Crystal record: CdHg2Cu2Te5 (R3m)

This crystal was built from CdHg2Zn2S5 (R3m; itself made from ZnS by substitution) by replacing S by Te, then replacing Zn by Cu.

How was it computed?
Structure relaxed by r2SCAN in our DFT code. Relaxed separately: PBEsol (our DFT code) and the machine-learned potential PET-OMAD-S.

Computing times, on virtual CPUs of a shared AMD EPYC server
Method | k-points | One run
r2SCAN (our DFT code) | 8×8×8 | 3.9 min on 2 CPUs
PBEsol (our DFT code) | 8×8×8 | 3.1 min on 1 CPU
r2SCAN+SOC (our DFT code) | 8×8×8 | 4.2 min on 6 CPUs
HSE06 (VASP) | 4×4×4 | not given
PET-OMAD-S | n/a | under 1 s on 1 CPU
One run is the wall time to compute the 10-atom cell from scratch, at fixed geometry with those k-points, plus any analysis of its bands, orbitals and charges, which differs between methods.

The density of states is a broadened average over interpolated bands, and can be 20% or more from the value at the Fermi level itself.

Where are the atoms?
data_CdHg2Cu2Te5
_symmetry_space_group_name_H-M 'R3m'
_symmetry_Int_Tables_number 160
_cell_length_a 4.403
_cell_length_b 4.403
_cell_length_c 54.969
_cell_angle_alpha 90
_cell_angle_beta 90
_cell_angle_gamma 120
loop_
_atom_site_label
_atom_site_fract_x
_atom_site_fract_y
_atom_site_fract_z
Te1 0 0 0.3078
Te2 0 0 0.9157
Te3 0 0 0.5251
Te4 0 0 0.7856
Te5 0 0 0.0468
Cu1 0 0 0.2611
Cu2 0 0 0.869
Cd1 0 0 0.9956
Hg1 0 0 0.4748
Hg2 0 0 0.7351

What does the calculation predict?
Formation energy (eV/atom): r2SCAN gives −0.158, PBEsol gives −0.074, PET-OMAD-S gives −0.059
Volume per atom (Å³): r2SCAN gives 30.76, PBEsol gives 29.79, PET-OMAD-S gives 30.05
Bulk modulus (GPa): PET-OMAD-S gives 46
Density of states at E_F (states/eV per atom): r2SCAN gives 0.50, PBEsol gives 0.48
Highest phonon at Γ (cm⁻¹): r2SCAN gives 165, PBEsol gives 173, PET-OMAD-S gives 170

It has no band gap in r2SCAN, and the states at the Fermi level are mainly Te p and Cu d.

What is known of its stability?
At 0 K, r2SCAN finds no imaginary vibration at the zone centre, though PET-OMAD-S finds a vibration that is very soft or unstable.